Relaxed structures: Y2ScInN4

Biaxial strain was applied to Y2ScInN4 in the (0001) plane. Positive strain is tensile. The atoms and the rest of the lattice relaxed, so that the only stress is the imposed one.

Y2ScInN4 (R3m), -1.2% biaxial strain in the (0001) plane, relaxed in PBE (VASP):
{"group": "R3m", "cell": {"a": 3.346, "c": 32.807}, "sites": [["In", "3a", 0, 0, 0.7481], ["N", "3a", 0, 0, 0.1223], ["N", "3a", 0, 0, 0.3724], ["N", "3a", 0, 0, 0.6291], ["N", "3a", 0, 0, 0.8749], ["Sc", "3a", 0, 0, 0.0024], ["Y", "3a", 0, 0, 0.2527], ["Y", "3a", 0, 0, 0.4981]]}

Y2ScInN4 (R3m), -2.4% biaxial strain in the (0001) plane, relaxed in PBE (VASP):
{"group": "R3m", "cell": {"a": 3.306, "c": 33.012}, "sites": [["In", "3a", 0, 0, 0.748], ["N", "3a", 0, 0, 0.1223], ["N", "3a", 0, 0, 0.3724], ["N", "3a", 0, 0, 0.6292], ["N", "3a", 0, 0, 0.8749], ["Sc", "3a", 0, 0, 0.0023], ["Y", "3a", 0, 0, 0.2527], ["Y", "3a", 0, 0, 0.4981]]}

Y2ScInN4 (R3m), -3.6% biaxial strain in the (0001) plane, relaxed in PBE (VASP):
{"group": "R3m", "cell": {"a": 3.265, "c": 33.219}, "sites": [["In", "3a", 0, 0, 0.748], ["N", "3a", 0, 0, 0.1222], ["N", "3a", 0, 0, 0.3725], ["N", "3a", 0, 0, 0.6293], ["N", "3a", 0, 0, 0.875], ["Sc", "3a", 0, 0, 0.0023], ["Y", "3a", 0, 0, 0.2527], ["Y", "3a", 0, 0, 0.4981]]}

Y2ScInN4 (R3m), -3.6% biaxial strain in the (0001) plane, other dimensions held, relaxed in PBE (VASP):
{"group": "R3m", "cell": {"a": 3.265, "c": 32.605}, "sites": [["In", "3a", 0, 0, 0.7479], ["N", "3a", 0, 0, 0.1221], ["N", "3a", 0, 0, 0.3725], ["N", "3a", 0, 0, 0.6294], ["N", "3a", 0, 0, 0.875], ["Sc", "3a", 0, 0, 0.0024], ["Y", "3a", 0, 0, 0.2527], ["Y", "3a", 0, 0, 0.498]]}
